Relaxed structures: GaAlBN3

In GaAlBN3, every N atom was replaced by P, As or Sb. Each began in the structure of GaAlBN3, and the atoms and the lattice relaxed within its symmetry.

GaAlBN3 (Cm), unstable to distortion according to a learned potential, relaxed in LDA (CP2K):
{"group": "Cm", "cell": {"a": 14.199, "b": 2.852, "c": 8.071, "beta": 118.78}, "sites": [["Al", "2a", 0.0687, 0.5, 0.4029], ["Al", "2a", 0.2786, 0.5, 0.2996], ["B", "2a", 0.2286, 0, 0.7092], ["B", "2a", 0.4366, 0, 0.6185], ["Ga", "2a", 0.0978, 0, 0.9394], ["Ga", "2a", 0.3893, 0.5, 0.0305], ["N", "2a", 0.0236, 0.5, 0.8048], ["N", "2a", 0.1395, 0, 0.5243], ["N", "2a", 0.2137, 0, 0.1713], ["N", "2a", 0.2698, 0.5, 0.7973], ["N", "2a", 0.3961, 0.5, 0.528], ["N", "2a", 0.4577, 0, 0.1743]]}

GaAlBP3 (Cm), relaxed in LDA (CP2K):
{"group": "Cm", "cell": {"a": 15.267, "b": 3.36, "c": 7.91, "beta": 106.02}, "sites": [["Al", "2a", 0.0244, 0.5, 0.437], ["Al", "2a", 0.3051, 0.5, 0.278], ["B", "2a", 0.2207, 0, 0.7007], ["B", "2a", 0.4556, 0, 0.6343], ["Ga", "2a", 0.1364, 0, 0.8888], ["Ga", "2a", 0.4291, 0.5, 0.9929], ["P", "2a", 0.0245, 0.5, 0.8763], ["P", "2a", 0.1335, 0, 0.4581], ["P", "2a", 0.192, 0, 0.2313], ["P", "2a", 0.293, 0.5, 0.7448], ["P", "2a", 0.3851, 0.5, 0.5739], ["P", "2a", 0.4006, 0, 0.1838]]}

GaAlBAs3 (Cm), relaxed in LDA (CP2K):
{"group": "Cm", "cell": {"a": 18.933, "b": 3.735, "c": 7.191, "beta": 111.95}, "sites": [["Al", "2a", 0.2197, 0, 0.7099], ["Al", "2a", 0.4592, 0, 0.3347], ["As", "2a", 0.0395, 0.5, 0.1312], ["As", "2a", 0.095, 0, 0.7344], ["As", "2a", 0.2378, 0, 0.3776], ["As", "2a", 0.2963, 0.5, 0.8766], ["As", "2a", 0.3683, 0.5, 0.2373], ["As", "2a", 0.4597, 0, 0.7809], ["B", "2a", 0.0334, 0.5, 0.639], ["B", "2a", 0.2989, 0.5, 0.3933], ["Ga", "2a", 0.1153, 0, 0.0994], ["Ga", "2a", 0.3768, 0.5, 0.6857]]}

GaAlBSb3 (Cm), relaxed in LDA (CP2K):
{"group": "Cm", "cell": {"a": 17.614, "b": 3.55, "c": 9.061, "beta": 97.64}, "sites": [["Al", "2a", 0.2007, 0, 0.38], ["Al", "2a", 0.4772, 0, 0.335], ["B", "2a", 0.0207, 0.5, 0.5659], ["B", "2a", 0.2712, 0.5, 0.7612], ["Ga", "2a", 0.0833, 0, 0.9662], ["Ga", "2a", 0.3761, 0.5, 0.8938], ["Sb", "2a", 0.0975, 0, 0.5678], ["Sb", "2a", 0.1065, 0.5, 0.1962], ["Sb", "2a", 0.2074, 0, 0.8235], ["Sb", "2a", 0.3063, 0.5, 0.5289], ["Sb", "2a", 0.3728, 0.5, 0.1885], ["Sb", "2a", 0.4802, 0, 0.7929]]}
